Monoclinic Ga3Al2As3PSb from first principles

This crystal was built from Ga3Al2P4Sb (Imm2; itself made from GaP by substitution) by replacing 75% of the P by As in an ordered pattern.

Method
Structure relaxed by HSE06 in the program VASP. Also run on that structure: G0W0@r2SCAN (VASP).

Computing times, on virtual CPUs of a shared AMD EPYC server
Method | k-points | One run
HSE06 (VASP) | 2×2×2 | 8.8 min on 16 CPUs
r2SCAN (VASP) | 4×4×4 | 3.2 min on 8 CPUs
TASK (VASP) | 4×4×4 | 12 min on 4 CPUs
B1WC (VASP) | 2×2×2 | 4.4 min on 16 CPUs
G0W0@r2SCAN (VASP) | 2×2×2 | 26 min on 16 CPUs
evGW0@PBEsol (VASP) | 2×2×2 | 45 min on 16 CPUs
One run is the wall time to compute the 20-atom cell from scratch, at fixed geometry with those k-points, plus any analysis of its bands, orbitals and charges, which differs between methods. Semilocal runs correct the energies, forces and stresses of HSE06 (VASP) for a coarse k-mesh, and a single run's time leaves them out.

The G0W0@r2SCAN gap is rough, as its basis and k-mesh aren't fully converged. Spin-orbit coupling is left out of the properties listed below, though the crystal holds Sb. The formation energy's elemental references include orthorhombic P. The HSE06 k-mesh is coarse, which can put its gap about 0.1 eV off.

Structure
data_Ga3Al2As3PSb
_symmetry_space_group_name_H-M 'C2'
_symmetry_Int_Tables_number 5
_cell_length_a 5.728
_cell_length_b 28.644
_cell_length_c 5.727
_cell_angle_alpha 90
_cell_angle_beta 90.02
_cell_angle_gamma 90
loop_
_atom_site_label
_atom_site_fract_x
_atom_site_fract_y
_atom_site_fract_z
Al1 0.2457 0.6552 0.2426
Al2 0.2483 0.4431 0.2463
As1 0 0.1059 0
As2 0 0.6067 0.5
As3 0 0.8937 0
As4 0 0.3945 0.5
As5 0 0.2974 0
P1 0 0.7972 0.5
P2 0 0.7025 0
As6 0 0.202 0.5
Ga1 0.2597 0.2498 0.2504
Ga2 0.2483 0.057 0.2538
Ga3 0.2541 0.3446 0.7427
Sb1 0 0.5013 0
Sb2 0 0.9995 0.5

Properties
Property | Method and value
Band gap (eV) | HSE06 gives 1.45, G0W0@r2SCAN gives 1.60
Formation energy (eV/atom) | HSE06 gives −0.462
Volume per atom (Å³) | HSE06 gives 23.49

In HSE06 the gap is direct in this ordered cell; the valence edge is mainly Sb p and As p; the conduction edge is mainly Ga s and As s. The self-consistent evGW0@PBEsol in the program VASP gives a band gap of 1.45 eV. PBEsol in the program VASP disagrees on the band gap, giving 0.62 eV. The machine-learned potential MACE-MPA-0+D3(BJ) disagrees on the formation energy, giving −0.313 eV/atom.

Stability
At 0 K, the machine-learned potential MACE-MPA-0+D3(BJ) finds no imaginary vibration in a supercell of 80 atoms. Its HSE06 energy of mixing from Ga3Al2P4Sb and Ga3Al2As4Sb in the Imm2 structure is +3 meV/atom.